Relaxed structures: Hf2ZrTiO8

In Hf2ZrTiO8, one Zr atom in 4 was replaced by Sc or La. All runs used one cell of 48 atoms, in which the atoms and the lattice relaxed.

Hf2ZrTiO8 (I-42m), relaxed in PBE (Quantum ESPRESSO):
{"group": "I-42m", "cell": {"a": 5.056, "c": 10.52}, "sites": [["Hf", "4d", 0, 0.5, 0.25], ["O", "8i", 0.2077, 0.2077, 0.8418], ["O", "8i", 0.2228, 0.2228, 0.5915], ["Ti", "2b", 0, 0, 0.5], ["Zr", "2a", 0, 0, 0]]}

Sc substituting for Zr in Hf2ZrTiO8 (I-42m), 1 in 4, relaxed in PBE (Quantum ESPRESSO):
{"group": "I-4m2", "cell": {"a": 7.155, "c": 21.006}, "sites": [["Hf", "16j", 0.2485, 0.2486, 0.3756], ["O", "8i", 0, 0.2051, 0.9206], ["O", "8i", 0, 0.2111, 0.4215], ["O", "8i", 0, 0.2223, 0.2958], ["O", "8i", 0, 0.2224, 0.796], ["O", "8i", 0, 0.2768, 0.0452], ["O", "8i", 0, 0.2818, 0.5484], ["O", "8i", 0, 0.2911, 0.6719], ["O", "8i", 0, 0.2929, 0.1707], ["Sc", "2b", 0, 0, 0.5], ["Ti", "4e", 0, 0, 0.2496], ["Ti", "4f", 0, 0.5, 0.5011], ["Zr", "2a", 0, 0, 0], ["Zr", "2c", 0, 0.5, 0.25], ["Zr", "2d", 0, 0.5, 0.75]]}

La substituting for Zr in Hf2ZrTiO8 (I-42m), 1 in 4, relaxed in PBE (Quantum ESPRESSO):
{"group": "I-4m2", "cell": {"a": 7.191, "c": 21.441}, "sites": [["Hf", "16j", 0.2471, 0.2512, 0.8727], ["La", "2b", 0, 0, 0.5], ["O", "8i", 0, 0.1954, 0.9174], ["O", "8i", 0, 0.2234, 0.2924], ["O", "8i", 0, 0.2235, 0.7961], ["O", "8i", 0, 0.2277, 0.4154], ["O", "8i", 0, 0.2755, 0.0409], ["O", "8i", 0, 0.2883, 0.6745], ["O", "8i", 0, 0.2923, 0.1702], ["O", "8i", 0, 0.2961, 0.5546], ["Ti", "4e", 0, 0, 0.2488], ["Ti", "4f", 0, 0.5, 0.502], ["Zr", "2a", 0, 0, 0], ["Zr", "2c", 0, 0.5, 0.25], ["Zr", "2d", 0, 0.5, 0.75]]}
